Relaxed structures: Rb4Cl3Br

In Rb4Cl3Br, one Rb atom in 16 (next to 2 Br and 4 Cl) was replaced by K or Ba. All runs used one cell of 32 atoms, in which the atoms and the lattice relaxed.

Rb4Cl3Br (I4/mmm), relaxed in r2SCAN (our DFT code):
{"group": "I4/mmm", "cell": {"a": 6.703, "c": 13.384}, "sites": [["Br", "2a", 0, 0, 0], ["Cl", "2b", 0, 0, 0.5], ["Cl", "4d", 0, 0.5, 0.25], ["Rb", "4c", 0, 0.5, 0], ["Rb", "4e", 0, 0, 0.2564]]}

Rb4Cl3Br (I4/mmm), relaxed in r2SCAN+D4 (our DFT code):
{"group": "I4/mmm", "cell": {"a": 6.677, "c": 13.333}, "sites": [["Br", "2a", 0, 0, 0], ["Cl", "2b", 0, 0, 0.5], ["Cl", "4d", 0, 0.5, 0.25], ["Rb", "4c", 0, 0.5, 0], ["Rb", "4e", 0, 0, 0.2563]]}

Rb4Cl3Br (I4/mmm), relaxed in WC (SIESTA):
{"group": "I4/mmm", "cell": {"a": 6.606, "c": 13.19}, "sites": [["Br", "2a", 0, 0, 0], ["Cl", "2b", 0, 0, 0.5], ["Cl", "4d", 0, 0.5, 0.25], ["Rb", "4c", 0, 0.5, 0], ["Rb", "4e", 0, 0, 0.2559]]}

K substituting for Rb (next to 2 Br and 4 Cl) in Rb4Cl3Br (I4/mmm), 1 in 16, relaxed in r2SCAN (our DFT code):
{"group": "Fmmm", "cell": {"a": 13.353, "b": 13.376, "c": 26.704}, "sites": [["Br", "8c", 0, 0.25, 0.25], ["Br", "8g", 0.2451, 0, 0.5], ["Cl", "8d", 0.25, 0, 0.25], ["Cl", "8h", 0, 0.2457, 0.5], ["Cl", "8i", 0, 0, 0.1247], ["Cl", "8i", 0, 0, 0.3778], ["Cl", "16j", 0.25, 0.25, 0.1251], ["K", "4b", 0, 0, 0.5], ["Rb", "4a", 0, 0, 0], ["Rb", "8e", 0.25, 0.25, 0], ["Rb", "8f", 0.25, 0.25, 0.25], ["Rb", "8i", 0, 0, 0.2507], ["Rb", "16m", 0, 0.2494, 0.3785], ["Rb", "16n", 0.2495, 0, 0.3721]]}

K substituting for Rb (next to 2 Br and 4 Cl) in Rb4Cl3Br (I4/mmm), 1 in 16, relaxed in PBEsol (our DFT code):
{"group": "Fmmm", "cell": {"a": 13.207, "b": 13.23, "c": 26.411}, "sites": [["Br", "8c", 0, 0.25, 0.25], ["Br", "8g", 0.2454, 0, 0.5], ["Cl", "8d", 0.25, 0, 0.25], ["Cl", "8h", 0, 0.2461, 0.5], ["Cl", "8i", 0, 0, 0.1247], ["Cl", "8i", 0, 0, 0.3776], ["Cl", "16j", 0.25, 0.25, 0.1251], ["K", "4b", 0, 0, 0.5], ["Rb", "4a", 0, 0, 0], ["Rb", "8e", 0.25, 0.25, 0], ["Rb", "8f", 0.25, 0.25, 0.25], ["Rb", "8i", 0, 0, 0.2505], ["Rb", "16m", 0, 0.2493, 0.3785], ["Rb", "16n", 0.2495, 0, 0.3721]]}

K substituting for Rb (next to 2 Br and 4 Cl) in Rb4Cl3Br (I4/mmm), 1 in 16, relaxed in r2SCAN+D4 (our DFT code):
{"group": "Fmmm", "cell": {"a": 13.302, "b": 13.324, "c": 26.602}, "sites": [["Br", "8c", 0, 0.25, 0.25], ["Br", "8g", 0.245, 0, 0.5], ["Cl", "8d", 0.25, 0, 0.25], ["Cl", "8h", 0, 0.2456, 0.5], ["Cl", "8i", 0, 0, 0.1248], ["Cl", "8i", 0, 0, 0.3779], ["Cl", "16j", 0.25, 0.25, 0.1251], ["K", "4b", 0, 0, 0.5], ["Rb", "4a", 0, 0, 0], ["Rb", "8e", 0.25, 0.25, 0], ["Rb", "8f", 0.25, 0.25, 0.25], ["Rb", "8i", 0, 0, 0.2507], ["Rb", "16m", 0, 0.2494, 0.3784], ["Rb", "16n", 0.2495, 0, 0.3721]]}

K substituting for Rb (next to 2 Br and 4 Cl) in Rb4Cl3Br (I4/mmm), 1 in 16, relaxed in HSE06 (our DFT code):
{"group": "Fmmm", "cell": {"a": 13.446, "b": 13.469, "c": 26.886}, "sites": [["Br", "8c", 0, 0.25, 0.25], ["Br", "8g", 0.2453, 0, 0.5], ["Cl", "8d", 0.25, 0, 0.25], ["Cl", "8h", 0, 0.2461, 0.5], ["Cl", "8i", 0, 0, 0.1246], ["Cl", "8i", 0, 0, 0.3776], ["Cl", "16j", 0.25, 0.25, 0.1251], ["K", "4b", 0, 0, 0.5], ["Rb", "4a", 0, 0, 0], ["Rb", "8e", 0.25, 0.25, 0], ["Rb", "8f", 0.25, 0.25, 0.25], ["Rb", "8i", 0, 0, 0.2504], ["Rb", "16m", 0, 0.2492, 0.3785], ["Rb", "16n", 0.2494, 0, 0.3721]]}

K substituting for Rb (next to 2 Br and 4 Cl) in Rb4Cl3Br (I4/mmm), 1 in 16, relaxed in WC (SIESTA):
{"group": "Fmmm", "cell": {"a": 13.166, "b": 13.188, "c": 26.323}, "sites": [["Br", "8c", 0, 0.25, 0.25], ["Br", "8g", 0.2453, 0, 0.5], ["Cl", "8d", 0.25, 0, 0.25], ["Cl", "8h", 0, 0.2465, 0.5], ["Cl", "8i", 0, 0, 0.1248], ["Cl", "8i", 0, 0, 0.3774], ["Cl", "16j", 0.25, 0.25, 0.1251], ["K", "4b", 0, 0, 0.5], ["Rb", "4a", 0, 0, 0], ["Rb", "8e", 0.25, 0.25, 0], ["Rb", "8f", 0.25, 0.25, 0.25], ["Rb", "8i", 0, 0, 0.2506], ["Rb", "16m", 0, 0.2494, 0.3782], ["Rb", "16n", 0.2497, 0, 0.3723]]}

Ba substituting for Rb (next to 2 Br and 4 Cl) in Rb4Cl3Br (I4/mmm), 1 in 16, spin-polarized, relaxed in r2SCAN (our DFT code):
{"group": "Fmmm", "cell": {"a": 13.449, "b": 13.468, "c": 26.868}, "sites": [["Ba", "4b", 0, 0, 0.5], ["Br", "8c", 0, 0.25, 0.25], ["Br", "8g", 0.2431, 0, 0.5], ["Cl", "8d", 0.25, 0, 0.25], ["Cl", "8h", 0, 0.2347, 0.5], ["Cl", "8i", 0, 0, 0.1236], ["Cl", "8i", 0, 0, 0.3843], ["Cl", "16j", 0.25, 0.25, 0.1243], ["Rb", "4a", 0, 0, 0], ["Rb", "8e", 0.25, 0.25, 0], ["Rb", "8f", 0.25, 0.25, 0.25], ["Rb", "8i", 0, 0, 0.2502], ["Rb", "16m", 0, 0.2473, 0.1228], ["Rb", "16n", 0.2476, 0, 0.1291]]}

Ba substituting for Rb (next to 2 Br and 4 Cl) in Rb4Cl3Br (I4/mmm), 1 in 16, spin-polarized, relaxed in PBEsol (our DFT code):
{"group": "Fmmm", "cell": {"a": 13.29, "b": 13.312, "c": 26.579}, "sites": [["Ba", "4b", 0, 0, 0.5], ["Br", "8c", 0, 0.25, 0.25], ["Br", "8g", 0.2426, 0, 0.5], ["Cl", "8d", 0.25, 0, 0.25], ["Cl", "8h", 0, 0.2337, 0.5], ["Cl", "8i", 0, 0, 0.1233], ["Cl", "8i", 0, 0, 0.3848], ["Cl", "16j", 0.25, 0.25, 0.1243], ["Rb", "4a", 0, 0, 0], ["Rb", "8e", 0.25, 0.25, 0], ["Rb", "8f", 0.25, 0.25, 0.25], ["Rb", "8i", 0, 0, 0.2496], ["Rb", "16m", 0, 0.2475, 0.1227], ["Rb", "16n", 0.2477, 0, 0.129]]}

Ba substituting for Rb (next to 2 Br and 4 Cl) in Rb4Cl3Br (I4/mmm), 1 in 16, spin-polarized, relaxed in r2SCAN+D4 (our DFT code):
{"group": "Fmmm", "cell": {"a": 13.399, "b": 13.415, "c": 26.76}, "sites": [["Ba", "4b", 0, 0, 0.5], ["Br", "8c", 0, 0.25, 0.25], ["Br", "8g", 0.2433, 0, 0.5], ["Cl", "8d", 0.25, 0, 0.25], ["Cl", "8h", 0, 0.2353, 0.5], ["Cl", "8i", 0, 0, 0.1238], ["Cl", "8i", 0, 0, 0.384], ["Cl", "16j", 0.25, 0.25, 0.1243], ["Rb", "4a", 0, 0, 0], ["Rb", "8e", 0.25, 0.25, 0], ["Rb", "8f", 0.25, 0.25, 0.25], ["Rb", "8i", 0, 0, 0.2504], ["Rb", "16m", 0, 0.2472, 0.1228], ["Rb", "16n", 0.2476, 0, 0.1291]]}

Ba substituting for Rb (next to 2 Br and 4 Cl) in Rb4Cl3Br (I4/mmm), 1 in 16, spin-polarized, relaxed in WC (SIESTA):
{"group": "Fmmm", "cell": {"a": 13.232, "b": 13.24, "c": 26.448}, "sites": [["Ba", "4b", 0, 0, 0.5], ["Br", "8c", 0, 0.25, 0.25], ["Br", "8g", 0.2437, 0, 0.5], ["Cl", "8d", 0.25, 0, 0.25], ["Cl", "8h", 0, 0.2363, 0.5], ["Cl", "8i", 0, 0, 0.1235], ["Cl", "8i", 0, 0, 0.3835], ["Cl", "16j", 0.25, 0.25, 0.1243], ["Rb", "4a", 0, 0, 0], ["Rb", "8e", 0.25, 0.25, 0], ["Rb", "8f", 0.25, 0.25, 0.25], ["Rb", "8i", 0, 0, 0.2496], ["Rb", "16m", 0, 0.2479, 0.1227], ["Rb", "16n", 0.2479, 0, 0.1287]]}
